Hexagonal LaRu3SiSb from first principles

The starting structure is that of LaRu3Si2 (P6/mmm), with 1/2 of the Si replaced by Sb in one ordered arrangement.

Method
Structure relaxed by PBEsol in the program VASP. Relaxed separately: the machine-learned potential PET-OMAD-S.

Computing times, on virtual CPUs of a shared server
Method | k-points | One run
PBEsol (VASP) | 8×8×11 | 2.5 min on 1 CPU
SCAN (VASP) | 8×8×11 | 6.6 min on 1 CPU
PET-OMAD-S | n/a | under 1 s on 1 CPU
One run is the wall time to compute the 6-atom cell from scratch, at fixed geometry with those k-points, plus any analysis of its bands, orbitals and charges, which differs between methods.

The density of states is a broadened average over interpolated bands, and can be 20% or more from the value at the Fermi level itself. The k-mesh alone can make changes of about 3% in the density of states, so its trend here is hardly resolved.

Properties
Formation energy (eV/atom): PBEsol gives −0.431, PET-OMAD-S gives −0.414
Volume per atom (Å³): PBEsol gives 18.06, PET-OMAD-S gives 18.01
Bulk modulus (GPa): PET-OMAD-S gives 162
Density of states at E_F (states/eV per atom): PBEsol gives 0.83

It has no band gap in PBEsol, and the states at the Fermi level are mainly Ru d.

Stability
At 0 K, PET-OMAD-S finds it unstable, with imaginary vibration in a supercell of 48 atoms (down to 33i cm⁻¹).

Structure
The crystal is hexagonal (P-6m2). Its primitive cell in extended XYZ format, in Å:
6
Lattice="4.9739 0 -2.8717 -4.9739 0 -2.8717 0 3.794 0" pbc="T T T"
Si -1.658 0 -2.872
Ru -0.879 1.897 -4.221
Ru -3.216 1.897 -2.872
Ru -0.879 1.897 -1.522
Sb 0 0 0
La 1.658 0 -2.872